Relaxed structures: Ag3Cu3Pt

Biaxial strain was applied to Ag3Cu3Pt in the (100) plane. Positive strain is tensile. Indices refer to the conventional cell of the ordered crystal (Cmcm). On the tetragonal axes of the simpler crystal in which Pt and Cu aren't told apart, (100) is of the type {110}. The atoms and the rest of the lattice relaxed, so that the only stress is the imposed one.

Ag3Cu3Pt (Cmcm), relaxed in optPBE-vdW (VASP):
{"group": "Cmcm", "cell": {"a": 4.017, "b": 26.446, "c": 4.008}, "sites": [["Ag", "4c", 0, 0.1674, 0.25], ["Ag", "4c", 0, 0.2506, 0.75], ["Ag", "4c", 0, 0.3322, 0.25], ["Cu", "4c", 0, 0.0291, 0.25], ["Cu", "4c", 0, 0.0919, 0.75], ["Cu", "4c", 0, 0.4713, 0.25], ["Pt", "4c", 0, 0.4092, 0.75]]}

Ag3Cu3Pt (Cmcm), -0.5% biaxial strain in the (100) plane, relaxed in r2SCAN (VASP):
{"group": "Cmcm", "cell": {"a": 3.985, "b": 25.871, "c": 3.935}, "sites": [["Ag", "4c", 0, 0.1669, 0.25], ["Ag", "4c", 0, 0.2506, 0.75], ["Ag", "4c", 0, 0.3324, 0.25], ["Cu", "4c", 0, 0.0287, 0.25], ["Cu", "4c", 0, 0.0909, 0.75], ["Cu", "4c", 0, 0.4718, 0.25], ["Pt", "4c", 0, 0.4098, 0.75]]}

Ag3Cu3Pt (Cmcm), -0.5% biaxial strain in the (100) plane, relaxed in PBEsol (VASP):
{"group": "Cmcm", "cell": {"a": 3.94, "b": 25.772, "c": 3.889}, "sites": [["Ag", "4c", 0, 0.1679, 0.25], ["Ag", "4c", 0, 0.2505, 0.75], ["Ag", "4c", 0, 0.3314, 0.25], ["Cu", "4c", 0, 0.0293, 0.25], ["Cu", "4c", 0, 0.0925, 0.75], ["Cu", "4c", 0, 0.4713, 0.25], ["Pt", "4c", 0, 0.4085, 0.75]]}

Ag3Cu3Pt (Cmcm), -0.5% biaxial strain in the (100) plane, relaxed in optPBE-vdW (VASP):
{"group": "Cmcm", "cell": {"a": 4.04, "b": 26.313, "c": 3.988}, "sites": [["Ag", "4c", 0, 0.1674, 0.25], ["Ag", "4c", 0, 0.2506, 0.75], ["Ag", "4c", 0, 0.332, 0.25], ["Cu", "4c", 0, 0.0292, 0.25], ["Cu", "4c", 0, 0.0919, 0.75], ["Cu", "4c", 0, 0.4714, 0.25], ["Pt", "4c", 0, 0.4092, 0.75]]}

Ag3Cu3Pt (Cmcm), +0.5% biaxial strain in the (100) plane, relaxed in r2SCAN (VASP):
{"group": "Cmcm", "cell": {"a": 3.939, "b": 26.131, "c": 3.975}, "sites": [["Ag", "4c", 0, 0.1672, 0.25], ["Ag", "4c", 0, 0.2494, 0.75], ["Ag", "4c", 0, 0.3329, 0.25], ["Cu", "4c", 0, 0.0284, 0.25], ["Cu", "4c", 0, 0.4091, 0.75], ["Cu", "4c", 0, 0.4714, 0.25], ["Pt", "4c", 0, 0.0902, 0.75]]}

Ag3Cu3Pt (Cmcm), +0.5% biaxial strain in the (100) plane, relaxed in PBEsol (VASP):
{"group": "Cmcm", "cell": {"a": 3.892, "b": 26.031, "c": 3.928}, "sites": [["Ag", "4c", 0, 0.1683, 0.25], ["Ag", "4c", 0, 0.2495, 0.75], ["Ag", "4c", 0, 0.3318, 0.25], ["Cu", "4c", 0, 0.029, 0.25], ["Cu", "4c", 0, 0.4075, 0.75], ["Cu", "4c", 0, 0.4709, 0.25], ["Pt", "4c", 0, 0.0915, 0.75]]}

Ag3Cu3Pt (Cmcm), +0.5% biaxial strain in the (100) plane, relaxed in optPBE-vdW (VASP):
{"group": "Cmcm", "cell": {"a": 3.993, "b": 26.578, "c": 4.028}, "sites": [["Ag", "4c", 0, 0.1676, 0.25], ["Ag", "4c", 0, 0.2493, 0.75], ["Ag", "4c", 0, 0.3325, 0.25], ["Cu", "4c", 0, 0.0288, 0.25], ["Cu", "4c", 0, 0.4081, 0.75], ["Cu", "4c", 0, 0.4709, 0.25], ["Pt", "4c", 0, 0.0908, 0.75]]}

Ag3Cu3Pt (Cmcm), +1% biaxial strain in the (100) plane, relaxed in r2SCAN (VASP):
{"group": "Cmcm", "cell": {"a": 3.916, "b": 26.261, "c": 3.994}, "sites": [["Ag", "4c", 0, 0.167, 0.25], ["Ag", "4c", 0, 0.2494, 0.75], ["Ag", "4c", 0, 0.3328, 0.25], ["Cu", "4c", 0, 0.0286, 0.25], ["Cu", "4c", 0, 0.4092, 0.75], ["Cu", "4c", 0, 0.4715, 0.25], ["Pt", "4c", 0, 0.0901, 0.75]]}

Ag3Cu3Pt (Cmcm), +1% biaxial strain in the (100) plane, relaxed in PBEsol (VASP):
{"group": "Cmcm", "cell": {"a": 3.867, "b": 26.16, "c": 3.948}, "sites": [["Ag", "4c", 0, 0.1681, 0.25], ["Ag", "4c", 0, 0.2494, 0.75], ["Ag", "4c", 0, 0.3317, 0.25], ["Cu", "4c", 0, 0.0292, 0.25], ["Cu", "4c", 0, 0.4074, 0.75], ["Cu", "4c", 0, 0.4709, 0.25], ["Pt", "4c", 0, 0.0916, 0.75]]}

Ag3Cu3Pt (Cmcm), +1% biaxial strain in the (100) plane, relaxed in optPBE-vdW (VASP):
{"group": "Cmcm", "cell": {"a": 3.969, "b": 26.71, "c": 4.048}, "sites": [["Ag", "4c", 0, 0.1675, 0.25], ["Ag", "4c", 0, 0.2493, 0.75], ["Ag", "4c", 0, 0.3323, 0.25], ["Cu", "4c", 0, 0.029, 0.25], ["Cu", "4c", 0, 0.408, 0.75], ["Cu", "4c", 0, 0.471, 0.25], ["Pt", "4c", 0, 0.0909, 0.75]]}

Ag3Cu3Pt (Cmcm), +1% biaxial strain in the (100) plane, other dimensions held, relaxed in r2SCAN (VASP):
{"group": "Cmcm", "cell": {"a": 3.961, "b": 26.261, "c": 3.994}, "sites": [["Ag", "4c", 0, 0.1669, 0.25], ["Ag", "4c", 0, 0.2493, 0.75], ["Ag", "4c", 0, 0.3332, 0.25], ["Cu", "4c", 0, 0.0284, 0.25], ["Cu", "4c", 0, 0.4094, 0.75], ["Cu", "4c", 0, 0.4714, 0.25], ["Pt", "4c", 0, 0.0898, 0.75]]}

Ag3Cu3Pt (Cmcm), +1% biaxial strain in the (100) plane, other dimensions held, relaxed in PBEsol (VASP):
{"group": "Cmcm", "cell": {"a": 3.917, "b": 26.16, "c": 3.948}, "sites": [["Ag", "4c", 0, 0.168, 0.25], ["Ag", "4c", 0, 0.2494, 0.75], ["Ag", "4c", 0, 0.3322, 0.25], ["Cu", "4c", 0, 0.0289, 0.25], ["Cu", "4c", 0, 0.4077, 0.75], ["Cu", "4c", 0, 0.4709, 0.25], ["Pt", "4c", 0, 0.0913, 0.75]]}

Ag3Cu3Pt (Cmcm), +1% biaxial strain in the (100) plane, other dimensions held, relaxed in optPBE-vdW (VASP):
{"group": "Cmcm", "cell": {"a": 4.017, "b": 26.71, "c": 4.048}, "sites": [["Ag", "4c", 0, 0.1673, 0.25], ["Ag", "4c", 0, 0.2493, 0.75], ["Ag", "4c", 0, 0.3328, 0.25], ["Cu", "4c", 0, 0.0288, 0.25], ["Cu", "4c", 0, 0.4083, 0.75], ["Cu", "4c", 0, 0.4709, 0.25], ["Pt", "4c", 0, 0.0905, 0.75]]}
